Relaxed structures: UCu2P2O10

One point defect at a time was put into UCu2P2O10: O vacancy (site 1 of 4); P-on-Cu antisite; H interstitial. The perfect cell has 30 atoms. In each cell the atoms and the lattice relaxed.

A neutral O vacancy (site 1 of 4) in UCu2P2O10 (C2/m), 30-atom cell, spin-polarized, relaxed in PBEsol:
29
Lattice="-6.5152 -2.5389 -2.756 -0.4432 4.938 5.8295 -0.1755 4.8307 -5.7186" pbc="T T T"
O -5.644 3.585 -6.928
O -4.062 2.205 -5.582
P -4.928 3.492 -5.579
O -3.902 4.68 -5.5
O -5.894 3.562 -4.397
Cu -3.492 1.098 -4.141
Cu -3.464 5.795 -4.092
O -1.171 3.907 -3.927
O -5.82 1.116 -3.155
P -2.412 3.98 -3.048
O -3.135 2.615 -2.878
O -3.134 7.096 -2.742
U -7.005 7.177 -2.655
O -5.644 5.981 -2.393
O -2.146 4.599 -1.658
Cu -3.125 1.16 -1.304
Cu -3.747 5.956 -1.256
O -5.588 3.24 -1.167
O -1.217 1.15 -0.257
U -0.44 4.985 0.024
P -4.821 3.36 0.146
O -3.684 2.307 0.176
O -4.16 4.768 0.232
O -1.595 6.297 0.435
O -5.722 3.203 1.369
O -1.401 3.764 1.676
P -2.204 3.656 2.966
O -3.254 4.834 3.061
O -1.337 3.69 4.224

A neutral P-on-Cu antisite in UCu2P2O10 (C2/m), 30-atom cell, spin-polarized, relaxed in PBEsol:
30
Lattice="-6.6168 -2.6794 -2.9617 -0.1944 5.0547 5.7974 -0.2965 5.0512 -5.8023" pbc="T T T"
O -5.983 3.607 -7.079
O -3.98 2.522 -5.925
P -5.055 3.621 -5.852
O -5.826 3.618 -4.547
O -1.281 4.062 -4.088
O -5.402 1.263 -2.951
O -2.614 2.29 -3.017
U -6.852 2.381 -2.93
P -2.118 3.744 -2.801
O -5.814 6.397 -2.786
O -3.303 4.699 -2.7
O -2.786 7.403 -2.745
Cu -3.658 1.114 -1.856
O -1.177 3.818 -1.584
Cu -3.703 6.206 -1.553
O -5.926 3.55 -1.243
O -4.018 0.004 -0.194
O -3.957 2.463 -0.143
P -5.05 3.671 -0.011
O -4.272 4.997 -0.045
O -1.687 6.168 0.033
U -0.123 0.105 0.121
O -1.91 1.205 0.351
P -3.42 1.22 0.942
O -5.812 3.508 1.304
Cu -3.467 6.213 1.298
O -1.034 3.914 1.761
O -3.223 4.749 2.688
P -2.023 3.797 2.937
O -1.307 4.229 4.267

A neutral H interstitial in UCu2P2O10 (C2/m), 30-atom cell, spin-polarized, relaxed in PBEsol:
31
Lattice="-6.5932 -2.587 -2.8189 -0.4355 5.1639 5.817 -0.286 4.9876 -5.6531" pbc="T T T"
O -5.824 3.772 -6.883
O -3.99 2.484 -5.656
P -4.98 3.682 -5.583
U -0.289 4.976 -5.621
O -4.187 5.012 -5.483
O -5.872 3.492 -4.343
Cu -3.431 1.261 -4.2
Cu -3.812 6.33 -4.084
O -1.368 4.045 -3.91
O -3.039 2.574 -2.746
P -2.281 3.931 -2.691
O -3.319 5.093 -2.665
O -5.633 1.085 -2.496
O -5.957 6.361 -2.478
H -5.631 0.192 -1.982
O -1.449 3.986 -1.392
Cu -3.301 1.311 -1.259
Cu -3.909 6.368 -1.26
O -5.881 3.618 -1.113
O -1.335 1.222 -0.094
O -3.955 2.586 0.141
O -1.684 6.388 0.089
P -5.021 3.723 0.165
O -4.299 5.101 0.185
U -0.389 5.122 0.15
O -5.895 3.61 1.414
O -1.5 4.097 1.718
O -3.142 2.663 2.968
P -2.346 3.996 3.007
O -3.336 5.196 3.065
O -1.435 3.996 4.233
